Relaxed structures: BiI

In BiI, every I atom was replaced by Cl or Br. Each began in the structure of BiI, and the atoms and the lattice relaxed within its symmetry.

BiI (C2/m), relaxed in r2SCAN+D4 (VASP):
{"group": "C2/m", "cell": {"a": 14.917, "b": 4.379, "c": 10.665, "beta": 108.28}, "sites": [["Bi", "4i", 0.1776, 0, 0.9899], ["Bi", "4i", 0.206, 0, 0.2876], ["I", "4i", 0.05, 0.5, 0.2247], ["I", "4i", 0.1376, 0, 0.6209]]}

BiCl (C2/m), relaxed in r2SCAN+D3(BJ) (VASP):
{"group": "C2/m", "cell": {"a": 12.76, "b": 4.165, "c": 9.981, "beta": 109.34}, "sites": [["Bi", "4i", 0.1639, 0, 0.9922], ["Bi", "4i", 0.2211, 0, 0.314], ["Cl", "4i", 0.068, 0.5, 0.2659], ["Cl", "4i", 0.1275, 0, 0.6341]]}

BiCl (C2/m), relaxed in rev-vdW-DF2 (VASP):
{"group": "C2/m", "cell": {"a": 12.737, "b": 4.183, "c": 9.972, "beta": 109.42}, "sites": [["Bi", "4i", 0.1623, 0, 0.9893], ["Bi", "4i", 0.2187, 0, 0.3136], ["Cl", "4i", 0.0643, 0.5, 0.2653], ["Cl", "4i", 0.128, 0, 0.6326]]}

BiCl (C2/m), relaxed in r2SCAN+D4 (VASP):
{"group": "C2/m", "cell": {"a": 12.846, "b": 4.162, "c": 10.004, "beta": 109.35}, "sites": [["Bi", "4i", 0.1641, 0, 0.9921], ["Bi", "4i", 0.2214, 0, 0.3139], ["Cl", "4i", 0.0693, 0.5, 0.2657], ["Cl", "4i", 0.1281, 0, 0.6347]]}

BiCl (C2/m), relaxed in LDA (CP2K):
{"group": "C2/m", "cell": {"a": 12.277, "b": 4.141, "c": 9.697, "beta": 109.22}, "sites": [["Bi", "4i", 0.1612, 0, 0.9885], ["Bi", "4i", 0.2179, 0, 0.3152], ["Cl", "4i", 0.0594, 0.5, 0.2645], ["Cl", "4i", 0.1248, 0, 0.6327]]}

BiBr (C2/m), relaxed in rev-vdW-DF2 (VASP):
{"group": "C2/m", "cell": {"a": 13.641, "b": 4.262, "c": 10.2, "beta": 109.28}, "sites": [["Bi", "4i", 0.1686, 0, 0.9883], ["Bi", "4i", 0.2128, 0, 0.3036], ["Br", "4i", 0.0559, 0.5, 0.2466], ["Br", "4i", 0.1302, 0, 0.6248]]}

BiBr (C2/m), relaxed in r2SCAN+D4 (VASP):
{"group": "C2/m", "cell": {"a": 13.785, "b": 4.24, "c": 10.243, "beta": 109.22}, "sites": [["Bi", "4i", 0.1704, 0, 0.9915], ["Bi", "4i", 0.2165, 0, 0.3045], ["Br", "4i", 0.0625, 0.5, 0.249], ["Br", "4i", 0.1297, 0, 0.628]]}

BiBr (C2/m), relaxed in LDA (CP2K):
{"group": "C2/m", "cell": {"a": 13.222, "b": 4.211, "c": 9.934, "beta": 108.93}, "sites": [["Bi", "4i", 0.1683, 0, 0.9891], ["Bi", "4i", 0.2133, 0, 0.3066], ["Br", "4i", 0.0537, 0.5, 0.2495], ["Br", "4i", 0.1268, 0, 0.6259]]}

BiBr (C2/m), held on the lattice of BiI, relaxed in rev-vdW-DF2 (VASP):
{"group": "C2/m", "cell": {"a": 14.709, "b": 4.396, "c": 10.583, "beta": 108.79}, "sites": [["Bi", "4i", 0.1749, 0, 0.9828], ["Bi", "4i", 0.1974, 0, 0.2823], ["Br", "4i", 0.0547, 0.5, 0.2168], ["Br", "4i", 0.1599, 0, 0.6308]]}

BiBr (C2/m), held on the lattice of BiI, relaxed in r2SCAN+D4 (VASP):
{"group": "C2/m", "cell": {"a": 14.92, "b": 4.38, "c": 10.663, "beta": 108.3}, "sites": [["Bi", "4i", 0.1768, 0, 0.9853], ["Bi", "4i", 0.1982, 0, 0.2805], ["Br", "4i", 0.0596, 0.5, 0.2146], ["Br", "4i", 0.1632, 0, 0.6357]]}

BiBr (C2/m), held on the lattice of BiI, relaxed in LDA (CP2K):
{"group": "C2/m", "cell": {"a": 14.343, "b": 4.341, "c": 10.341, "beta": 108.54}, "sites": [["Bi", "4i", 0.1743, 0, 0.9758], ["Bi", "4i", 0.179, 0, 0.2707], ["Br", "4i", 0.0352, 0.5, 0.1947], ["Br", "4i", 0.1786, 0, 0.6321]]}
